Relaxed structures: SrMg2As2

Superlattices of SrMg2As2 and SrMg2P2 were built with (0001) interfaces. Each has n planes of As and then n of P, and n was varied. Each stands free: its atoms and lattice relaxed, so the two kinds of layer share one in-plane lattice. The two pure crystals are given unstrained, in the same structure.

SrMg2As2 (P-3m1), relaxed in r2SCAN (VASP):
{"group": "P-3m1", "cell": {"a": 4.411, "c": 7.419}, "sites": [["As", "2d", "1/3", "2/3", 0.7368], ["Mg", "2d", "1/3", "2/3", 0.3719], ["Sr", "1a", 0, 0, 0]]}

SrMg2As2 (P-3m1), relaxed in SOGGA (VASP):
{"group": "P-3m1", "cell": {"a": 4.392, "c": 7.315}, "sites": [["As", "2d", "1/3", "2/3", 0.7418], ["Mg", "2d", "1/3", "2/3", 0.3708], ["Sr", "1a", 0, 0, 0]]}

SrMg2As2 (P-3m1), relaxed in PBEsol+D3 (SIESTA):
{"group": "P-3m1", "cell": {"a": 4.389, "c": 7.278}, "sites": [["As", "2d", "1/3", "2/3", 0.7439], ["Mg", "2d", "1/3", "2/3", 0.3705], ["Sr", "1a", 0, 0, 0]]}

SrMg2AsP (P3m1), 1 + 1 superlattice, relaxed in r2SCAN (VASP):
{"group": "P3m1", "cell": {"a": 4.352, "c": 7.337}, "sites": [["As", "1c", "2/3", "1/3", 0.2627], ["Mg", "1b", "1/3", "2/3", 0.3758], ["Mg", "1c", "2/3", "1/3", 0.6321], ["P", "1b", "1/3", "2/3", 0.7335], ["Sr", "1a", 0, 0, 0.9959]]}

SrMg2AsP (P3m1), 1 + 1 superlattice, relaxed in PBEsol (VASP):
{"group": "P3m1", "cell": {"a": 4.339, "c": 7.259}, "sites": [["As", "1c", "2/3", "1/3", 0.2588], ["Mg", "1b", "1/3", "2/3", 0.375], ["Mg", "1c", "2/3", "1/3", 0.6335], ["P", "1b", "1/3", "2/3", 0.7372], ["Sr", "1a", 0, 0, 0.9955]]}

SrMg2AsP (P3m1), 1 + 1 superlattice, relaxed in SOGGA (VASP):
{"group": "P3m1", "cell": {"a": 4.331, "c": 7.234}, "sites": [["As", "1c", "2/3", "1/3", 0.2579], ["Mg", "1b", "1/3", "2/3", 0.375], ["Mg", "1c", "2/3", "1/3", 0.6336], ["P", "1b", "1/3", "2/3", 0.7381], ["Sr", "1a", 0, 0, 0.9953]]}

SrMg2AsP (P3m1), 1 + 1 superlattice, relaxed in PBEsol+D3 (SIESTA):
{"group": "P3m1", "cell": {"a": 4.331, "c": 7.202}, "sites": [["As", "1c", "2/3", "1/3", 0.2557], ["Mg", "1b", "1/3", "2/3", 0.3747], ["Mg", "1c", "2/3", "1/3", 0.634], ["P", "1b", "1/3", "2/3", 0.7404], ["Sr", "1a", 0, 0, 0.9953]]}

SrMg2AsP (P-3m1), 2 + 2 superlattice, relaxed in PBEsol (VASP):
{"group": "P-3m1", "cell": {"a": 4.339, "c": 14.516}, "sites": [["As", "2d", "1/3", "2/3", 0.8679], ["Mg", "2d", "1/3", "2/3", 0.19], ["Mg", "2d", "1/3", "2/3", 0.6808], ["P", "2d", "1/3", "2/3", 0.3714], ["Sr", "1a", 0, 0, 0], ["Sr", "1b", 0, 0, 0.5]]}

SrMg2AsP (P-3m1), 2 + 2 superlattice, relaxed in PBEsol+D3 (SIESTA):
{"group": "P-3m1", "cell": {"a": 4.331, "c": 14.401}, "sites": [["As", "2d", "1/3", "2/3", 0.8694], ["Mg", "2d", "1/3", "2/3", 0.1898], ["Mg", "2d", "1/3", "2/3", 0.6805], ["P", "2d", "1/3", "2/3", 0.373], ["Sr", "1a", 0, 0, 0], ["Sr", "1b", 0, 0, 0.5]]}

SrMg2AsP (P3m1), 3 + 3 superlattice, relaxed in r2SCAN (VASP):
{"group": "P3m1", "cell": {"a": 4.353, "c": 22.012}, "sites": [["As", "1b", "1/3", "2/3", 0.912], ["As", "1c", "2/3", "1/3", 0.0907], ["As", "1c", "2/3", "1/3", 0.7515], ["Mg", "1b", "1/3", "2/3", 0.1283], ["Mg", "1b", "1/3", "2/3", 0.4562], ["Mg", "1b", "1/3", "2/3", 0.7887], ["Mg", "1c", "2/3", "1/3", 0.2137], ["Mg", "1c", "2/3", "1/3", 0.5407], ["Mg", "1c", "2/3", "1/3", 0.875], ["P", "1b", "1/3", "2/3", 0.2476], ["P", "1b", "1/3", "2/3", 0.5751], ["P", "1c", "2/3", "1/3", 0.4218], ["Sr", "1a", 0, 0, 0.0016], ["Sr", "1a", 0, 0, 0.3349], ["Sr", "1a", 0, 0, 0.6622]]}

SrMg2AsP (P3m1), 3 + 3 superlattice, relaxed in PBEsol (VASP):
{"group": "P3m1", "cell": {"a": 4.339, "c": 21.777}, "sites": [["As", "1b", "1/3", "2/3", 0.9133], ["As", "1c", "2/3", "1/3", 0.0896], ["As", "1c", "2/3", "1/3", 0.7499], ["Mg", "1b", "1/3", "2/3", 0.1283], ["Mg", "1b", "1/3", "2/3", 0.4557], ["Mg", "1b", "1/3", "2/3", 0.7882], ["Mg", "1c", "2/3", "1/3", 0.2144], ["Mg", "1c", "2/3", "1/3", 0.5411], ["Mg", "1c", "2/3", "1/3", 0.8752], ["P", "1b", "1/3", "2/3", 0.2492], ["P", "1b", "1/3", "2/3", 0.5761], ["P", "1c", "2/3", "1/3", 0.4205], ["Sr", "1a", 0, 0, 0.0017], ["Sr", "1a", 0, 0, 0.335], ["Sr", "1a", 0, 0, 0.6619]]}

SrMg2AsP (P3m1), 3 + 3 superlattice, relaxed in PBEsol+D3 (SIESTA):
{"group": "P3m1", "cell": {"a": 4.331, "c": 21.605}, "sites": [["As", "1b", "1/3", "2/3", 0.9144], ["As", "1c", "2/3", "1/3", 0.0885], ["As", "1c", "2/3", "1/3", 0.749], ["Mg", "1b", "1/3", "2/3", 0.128], ["Mg", "1b", "1/3", "2/3", 0.4555], ["Mg", "1b", "1/3", "2/3", 0.7883], ["Mg", "1c", "2/3", "1/3", 0.2145], ["Mg", "1c", "2/3", "1/3", 0.5414], ["Mg", "1c", "2/3", "1/3", 0.8753], ["P", "1b", "1/3", "2/3", 0.2501], ["P", "1b", "1/3", "2/3", 0.5773], ["P", "1c", "2/3", "1/3", 0.4195], ["Sr", "1a", 0, 0, 0.0016], ["Sr", "1a", 0, 0, 0.3349], ["Sr", "1a", 0, 0, 0.662]]}

SrMg2P2 (P-3m1), relaxed in SOGGA (VASP):
{"group": "P-3m1", "cell": {"a": 4.271, "c": 7.151}, "sites": [["Mg", "2d", "1/3", "2/3", 0.3703], ["P", "2d", "1/3", "2/3", 0.7384], ["Sr", "1a", 0, 0, 0]]}

SrMg2P2 (P-3m1), relaxed in PBEsol+D3 (SIESTA):
{"group": "P-3m1", "cell": {"a": 4.273, "c": 7.126}, "sites": [["Mg", "2d", "1/3", "2/3", 0.3698], ["P", "2d", "1/3", "2/3", 0.7406], ["Sr", "1a", 0, 0, 0]]}
